Trigonal TaTiMoP3 from first principles

This crystal was built from TaNbMoP3 (P3m1; itself made from MoP by substitution) by replacing Nb by Ti.

How was it computed?
VASP relaxed the cell in PBEsol, with PBE PAW potentials (P, Ti_sv, Mo_sv, Ta_pv), a 450 eV cutoff, Gaussian smearing of 0.1 eV. A copy was also relaxed with the machine-learned potential PET-OMat-S.

Computing times, on virtual CPUs of a shared server
Method | k-points | One run
PBEsol (VASP) | 14×14×4 | 89 s on 1 CPU
r2SCAN (VASP) | 14×14×4 | 5.2 min on 1 CPU
PET-OMat-S | n/a | under 1 s on 1 CPU
One run is the wall time to compute the 6-atom cell from scratch, at fixed geometry with those k-points, plus any analysis of its bands, orbitals and charges, which differs between methods.

The formation energy's elemental references include orthorhombic P. The plasma energy is the unscreened one, from the bands' slopes on the Fermi surface, which was sampled on a fine grid of its own, and not on the k-mesh. It is not the plasmon's energy, which is shifted by transitions between bands. Among metals that have been measured, Drude fits to optical data mostly come within 10% of such values for simple and noble metals. They are up to about 40% lower for transition metals and their compounds, and lower still for strongly correlated ones. The mean over directions is a root mean square. Spin-orbit coupling can matter with Ta: in tests on metals with 5d elements, it lowered the plasma energy by 5% typically and 17% at most. The product ρλ of resistivity and mean free path follows from the Fermi surface alone, which was sampled on a fine grid of its own, and not on the k-mesh. It assumes one mean free path λ for all electrons, and gives neither ρ nor λ by itself. The smaller it is, the less resistivity a thin film's or wire's surfaces add. As a guide to real films it is rough: among metals that have been measured, fits to resistivity against thickness match it for some, and are larger for most, at times tenfold. The mean over directions is a harmonic one, and can be far from the value in any one direction: here the values in the basal plane and along c differ by a factor of up to 1.7. Spin-orbit coupling can matter with Ta: in tests on W and Pt, it raised ρλ by 10 to 25%.

Where are the atoms?
The crystal is trigonal, P3m1 (No. 156), with a = 3.229 Å, c = 9.841 Å. Its sites are P 1b (1/3, 2/3, 0.174), 1b (1/3, 2/3, 0.495), 1b (1/3, 2/3, 0.831); Ti 1a (0, 0, 0.665); Mo 1a (0, 0, 0.334); Ta 1a (0, 0, 0.001).

What does the calculation predict?
Formation energy (eV/atom): PBEsol gives −0.970, PET-OMat-S gives −0.884
Volume per atom (Å³): PBEsol gives 14.81, PET-OMat-S gives 15.22
Drude plasma energy (mean over directions), in eV: PBEsol gives 1.97
Resistivity times mean free path, ρλ (mean over directions), in 10⁻¹⁶ Ω m²: PBEsol gives 30.3

It has no band gap in PBEsol, and the states at the Fermi level are mainly Ti d and Ta d.

What is known of its stability?
At 0 K, PET-OMat-S finds no imaginary vibration in a supercell of 24 atoms.